Relaxed structures: MnB2

Biaxial strain was applied to MnB2 in the (0001) plane. Positive strain is tensile. The atoms and the rest of the lattice relaxed, so that the only stress is the imposed one.

MnB2 (P6/mmm), spin-polarized, relaxed in AM05 (VASP):
{"group": "P6/mmm", "cell": {"a": 2.988, "c": 2.866}, "sites": [["B", "2d", "1/3", "2/3", 0.5], ["Mn", "1a", 0, 0, 0]]}

MnB2 (P6/mmm), -3% biaxial strain in the (0001) plane, spin-polarized, relaxed in PBEsol (Quantum ESPRESSO):
{"group": "P6/mmm", "cell": {"a": 2.898, "c": 2.961}, "sites": [["B", "2d", "1/3", "2/3", 0.5], ["Mn", "1a", 0, 0, 0]]}

MnB2 (P6/mmm), -3% biaxial strain in the (0001) plane, spin-polarized, relaxed in AM05 (VASP):
{"group": "P6/mmm", "cell": {"a": 2.898, "c": 2.948}, "sites": [["B", "2d", "1/3", "2/3", 0.5], ["Mn", "1a", 0, 0, 0]]}

MnB2 (P6/mmm), -1.5% biaxial strain in the (0001) plane, spin-polarized, relaxed in PBEsol (Quantum ESPRESSO):
{"group": "P6/mmm", "cell": {"a": 2.942, "c": 2.921}, "sites": [["B", "2d", "1/3", "2/3", 0.5], ["Mn", "1a", 0, 0, 0]]}

MnB2 (P6/mmm), -1.5% biaxial strain in the (0001) plane, spin-polarized, relaxed in AM05 (VASP):
{"group": "P6/mmm", "cell": {"a": 2.943, "c": 2.906}, "sites": [["B", "2d", "1/3", "2/3", 0.5], ["Mn", "1a", 0, 0, 0]]}

MnB2 (P6/mmm), +1.5% biaxial strain in the (0001) plane, spin-polarized, relaxed in PBEsol (Quantum ESPRESSO):
{"group": "P6/mmm", "cell": {"a": 3.032, "c": 2.854}, "sites": [["B", "2d", "1/3", "2/3", 0.5], ["Mn", "1a", 0, 0, 0]]}

MnB2 (P6/mmm), +1.5% biaxial strain in the (0001) plane, spin-polarized, relaxed in AM05 (VASP):
{"group": "P6/mmm", "cell": {"a": 3.033, "c": 2.832}, "sites": [["B", "2d", "1/3", "2/3", 0.5], ["Mn", "1a", 0, 0, 0]]}

MnB2 (P6/mmm), +3% biaxial strain in the (0001) plane, spin-polarized, relaxed in PBEsol (Quantum ESPRESSO):
{"group": "P6/mmm", "cell": {"a": 3.077, "c": 2.825}, "sites": [["B", "2d", "1/3", "2/3", 0.5], ["Mn", "1a", 0, 0, 0]]}

MnB2 (P6/mmm), +3% biaxial strain in the (0001) plane, spin-polarized, relaxed in AM05 (VASP):
{"group": "P6/mmm", "cell": {"a": 3.078, "c": 2.801}, "sites": [["B", "2d", "1/3", "2/3", 0.5], ["Mn", "1a", 0, 0, 0]]}

MnB2 (P6/mmm), +3% biaxial strain in the (0001) plane, spin-polarized, relaxed in r2SCAN+rVV10 (VASP):
{"group": "P6/mmm", "cell": {"a": 3.096, "c": 2.978}, "sites": [["B", "2d", "1/3", "2/3", 0.5], ["Mn", "1a", 0, 0, 0]]}

MnB2 (P6/mmm), +3% biaxial strain in the (0001) plane, other dimensions held, spin-polarized, relaxed in PBEsol (Quantum ESPRESSO):
{"group": "P6/mmm", "cell": {"a": 3.077, "c": 2.884}, "sites": [["B", "2d", "1/3", "2/3", 0.5], ["Mn", "1a", 0, 0, 0]]}

MnB2 (P6/mmm), +3% biaxial strain in the (0001) plane, other dimensions held, spin-polarized, relaxed in AM05 (VASP):
{"group": "P6/mmm", "cell": {"a": 3.078, "c": 2.866}, "sites": [["B", "2d", "1/3", "2/3", 0.5], ["Mn", "1a", 0, 0, 0]]}
